Crystal record: SrScP (P4/nmm)

The starting structure is a calculated one from the Alexandria database (agm001051421).

Our DFT code relaxed the cell in r2SCAN, with our DFT code's soft PAW datasets, plane waves to 500 eV, Gaussian smearing of 0.1 eV. That geometry also served for the hybrid HSE06 (our DFT code). A copy was also relaxed with PBEsol (our DFT code) and the machine-learned potential PET-OMAD-S.

Computing times, on virtual CPUs of a shared AMD EPYC server
Method | k-points | One run
r2SCAN (our DFT code) | 9×9×4 | 45 s on 1 CPU
r2SCAN (VASP) | 9×9×4 | not given
PBEsol (our DFT code) | 9×9×4 | 27 s on 1 CPU
r2SCAN+SOC (our DFT code) | 9×9×4 | 48 s on 2 CPUs
MS1 (VASP) | 9×9×4 | not given
HSE06 (our DFT code) | 9×9×4 | 43 s on 6 CPUs
HSE03 (our DFT code) | 9×9×4 | 50 s on 6 CPUs
PET-OMAD-S | n/a | under 1 s on 1 CPU
One run is the wall time to compute the 6-atom cell from scratch, at fixed geometry with those k-points, plus any analysis of its bands, orbitals and charges, which differs between methods.

The formation energy's elemental references include orthorhombic P. HSE06 tends to make a metal's bands too wide and its moments too large, so a GGA is often nearer to measurement. The density of states is a broadened average over interpolated bands, and can be 20% or more from the value at the Fermi level itself.

The crystal is tetragonal (P4/nmm). Its primitive cell in POSCAR format:
SrScP
1.0
4.1941 0 0
0 4.1941 0
0 0 9.7699
P Sc Sr
2 2 2
Direct
0.5 0 0.8303
0 0.5 0.1697
0 0 0
0.5 0.5 0
0.5 0 0.3109
0 0.5 0.6891

At 0 K, PBEsol finds no imaginary vibration at the zone centre, though PET-OMAD-S finds almost no stiffness against one strain.

Formation energy (eV/atom): r2SCAN gives −1.063, PBEsol gives −0.959, PET-OMAD-S gives −0.948
Volume per atom (Å³): r2SCAN gives 28.64, PBEsol gives 27.15, PET-OMAD-S gives 27.23
Bulk modulus (GPa): PBEsol gives 28
Density of states at E_F (states/eV per atom): r2SCAN gives 0.71, HSE06 gives 0.56, PBEsol gives 0.81
Shear modulus (GPa): PBEsol gives 22
Debye temperature from elasticity (K): PBEsol gives 283
Highest phonon at Γ (cm⁻¹): PBEsol gives 327, PET-OMAD-S gives 327

It has no band gap in r2SCAN, and the states at the Fermi level are mainly Sc d. It has none in HSE06 or HSE03 either.